Relaxed structures: WO3

The amount of Re in WO3 was varied, by putting it in place of one W atom in cells of 36 and 16 atoms. In each cell the atoms and the lattice relaxed.

Re substituting for W in WO3 (Pm-3m), 11.1% Re, spin-polarized, relaxed in r2SCAN:
{"group": "R-3", "cell": {"a": 9.296, "c": 19.712}, "sites": [["O", "9d", 0, 0.5, 0.5], ["O", "18f", 0.0003, 0.1671, 0.2776], ["O", "18f", 0.0003, 0.836, 0.0549], ["O", "18f", 0.0008, 0.5023, 0.1667], ["O", "18f", 0.0022, 0.168, 0.6117], ["Re", "3a", 0, 0, 0], ["W", "6c", 0, 0, 0.3375], ["W", "18f", 0.0013, 0.3271, 0.2221]]}

Re substituting for W in WO3 (Pm-3m), 11.1% Re, spin-polarized, relaxed in PBEsol:
{"group": "R-3", "cell": {"a": 9.293, "c": 19.724}, "sites": [["O", "9d", 0, 0.5, 0.5], ["O", "18f", 0.0007, 0.8332, 0.722], ["O", "18f", 0.0009, 0.4992, 0.8332], ["O", "18f", 0.001, 0.1643, 0.9452], ["O", "18f", 0.0017, 0.168, 0.6111], ["Re", "3a", 0, 0, 0], ["W", "6c", 0, 0, 0.3342], ["W", "18f", 0.0009, 0.3318, 0.2221]]}

Re substituting for W in WO3 (Pm-3m), 25% Re, relaxed in r2SCAN:
{"group": "Im-3m", "cell": {"a": 7.568}, "sites": [["O", "12d", 0, 0.25, 0.5], ["O", "12e", 0, 0, 0.2467], ["Re", "2a", 0, 0, 0], ["W", "6b", 0, 0, 0.5]]}

Re substituting for W in WO3 (Pm-3m), 25% Re, relaxed in PBEsol:
{"group": "Im-3m", "cell": {"a": 7.573}, "sites": [["O", "12d", 0, 0.25, 0.5], ["O", "12e", 0, 0, 0.2467], ["Re", "2a", 0, 0, 0], ["W", "6b", 0, 0, 0.5]]}
